Relaxed structures: MgIn2Se4

The amount of Sb in MgIn2Se4 was varied, by putting it in place of one Se atom in cells of 56 and 14 atoms. In each cell the atoms and the lattice relaxed.

MgIn2Se4 (Fd-3m), relaxed in PBEsol (our DFT code):
{"group": "Fd-3m", "origin": 2, "cell": {"a": 11.291}, "sites": [["In", "16d", 0, 0, 0.5], ["Mg", "8a", 0.125, 0.125, 0.125], ["Se", "32e", 0.0075, 0.0075, 0.7425]]}

MgIn2Se4 (Fd-3m), relaxed in HSEsol (VASP):
{"group": "Fd-3m", "origin": 2, "cell": {"a": 11.217}, "sites": [["In", "16d", 0, 0, 0.5], ["Mg", "8a", 0.125, 0.125, 0.125], ["Se", "32e", 0.0075, 0.0075, 0.7425]]}

Sb substituting for Se in MgIn2Se4 (Fd-3m), 3.12% Sb, spin-polarized, relaxed in PBEsol (our DFT code):
56
Lattice="-0.0267 -11.3202 -0.0267 -11.322 -0.0267 -0.0255 -0.0255 -0.0267 -11.322" pbc="T T T"
Se -1.339 -9.953 -9.955
Se -4.366 -7.013 -10.017
Se -7.014 -4.366 -10.017
Se -9.956 -1.34 -9.956
In -9.919 -9.92 -9.919
In -7.101 -7.1 -9.923
In -4.269 -4.269 -9.922
In -1.394 -1.392 -9.863
Se -7.181 -9.837 -9.838
Se -9.838 -7.182 -9.838
Se -1.526 -4.2 -9.842
Se -4.201 -1.526 -9.841
Mg -2.881 -8.499 -8.5
Mg -8.5 -2.881 -8.5
Se -9.838 -9.837 -7.181
Se -7.184 -7.183 -7.184
Se -4.186 -4.186 -7.181
Se -1.537 -1.537 -7.172
In -7.1 -9.922 -7.1
In -9.923 -7.1 -7.101
In -1.44 -4.296 -7.117
In -4.297 -1.44 -7.116
Se -4.366 -10.016 -7.013
Se -1.352 -7.023 -7.024
Se -10.017 -4.366 -7.014
Se -7.024 -1.353 -7.024
Mg -5.69 -5.69 -5.69
Mg -0.015 -0.015 -5.695
Se -7.013 -10.016 -4.366
Se -10.017 -7.013 -4.366
Se -1.347 -4.387 -4.388
Se -4.388 -1.348 -4.388
In -4.268 -9.921 -4.268
In -1.44 -7.116 -4.297
In -9.922 -4.269 -4.269
In -7.116 -1.44 -4.297
Se -1.525 -9.841 -4.199
Se -4.186 -7.181 -4.186
Se -7.181 -4.186 -4.186
Se -9.841 -1.526 -4.201
Mg -3.014 -3.015 -3.014
Mg -8.5 -8.499 -2.881
Se -4.199 -9.841 -1.525
Se -1.538 -7.169 -1.538
Se -9.842 -4.2 -1.526
Se -7.172 -1.537 -1.537
In -1.392 -9.859 -1.392
In -4.297 -7.116 -1.44
Se -7.024 -7.023 -1.352
In -7.117 -4.296 -1.44
In -9.863 -1.392 -1.394
Sb -1.399 -1.4 -1.399
Se -9.955 -9.953 -1.339
Se -4.388 -4.387 -1.347
Mg -0.015 -5.693 -0.015
Mg -5.695 -0.015 -0.015

Sb substituting for Se in MgIn2Se4 (Fd-3m), 12.5% Sb, relaxed in PBEsol (our DFT code):
14
Lattice="0.1246 5.763 5.7623 5.7625 0.1243 5.7625 5.7623 5.763 0.1246" pbc="T T T"
In 1.519 1.519 1.519
In 4.379 4.379 1.525
Se 4.253 4.253 4.253
In 4.378 1.525 4.378
In 1.525 4.379 4.379
Se 7.343 7.344 4.39
Mg 5.783 5.784 5.783
Se 10.282 7.247 7.246
Se 7.246 10.283 7.246
Se 7.343 4.39 7.343
Se 4.39 7.344 7.343
Mg 8.58 8.58 8.58
Sb 10.189 10.19 10.189
Se 7.246 7.247 10.282

Sb substituting for Se in MgIn2Se4 (Fd-3m), 12.5% Sb, relaxed in r2SCAN (our DFT code):
14
Lattice="0.1176 5.7873 5.7874 5.7873 0.1176 5.7873 5.7874 5.7873 0.1176" pbc="T T T"
In 1.513 1.513 1.513
In 4.395 4.395 1.534
Se 4.276 4.276 4.276
In 4.395 1.534 4.395
In 1.534 4.395 4.395
Se 7.365 7.365 4.395
Mg 5.814 5.813 5.814
Se 10.309 7.274 7.274
Se 7.274 10.309 7.274
Se 7.365 4.395 7.365
Se 4.395 7.365 7.365
Mg 8.625 8.625 8.625
Sb 10.236 10.236 10.236
Se 7.274 7.274 10.309

Sb substituting for Se in MgIn2Se4 (Fd-3m), 12.5% Sb, relaxed in HSE06 (VASP):
14
Lattice="0.1238 5.7795 5.7794 5.7795 0.1237 5.7795 5.7794 5.7795 0.1238" pbc="T T T"
In 1.514 1.514 1.514
In 4.392 4.392 1.535
Se 4.267 4.267 4.267
In 4.392 1.535 4.392
In 1.535 4.392 4.392
Se 7.361 7.361 4.392
Mg 5.806 5.806 5.806
Se 10.302 7.267 7.267
Se 7.267 10.303 7.267
Se 7.361 4.392 7.361
Se 4.392 7.361 7.361
Mg 8.619 8.62 8.619
Sb 10.225 10.225 10.225
Se 7.267 7.267 10.302
